Relaxed structures: LiAlS2

In LiAlS2, a fraction x of the Al atoms was replaced by Ga. Every composition used one cell of 12 atoms with 3 of these sites, and the atoms and the lattice relaxed.

LiAlS2 (C2), relaxed in PBE+D3(BJ):
{"group": "C2", "cell": {"a": 5.524, "b": 5.523, "c": 4.824, "beta": 90.04}, "sites": [["Al", "2a", 0, 0.5, 0], ["Li", "2a", 0, 0, 0], ["S", "4c", 0.2498, 0.25, 0.7434]]}

LiGaS2 (C2), relaxed in PBE+D3(BJ):
{"group": "C2", "cell": {"a": 5.509, "b": 5.507, "c": 4.927, "beta": 90.09}, "sites": [["Ga", "2a", 0, 0.5, 0], ["Li", "2a", 0, 0, 0], ["S", "4c", 0.2496, 0.25, 0.7342]]}
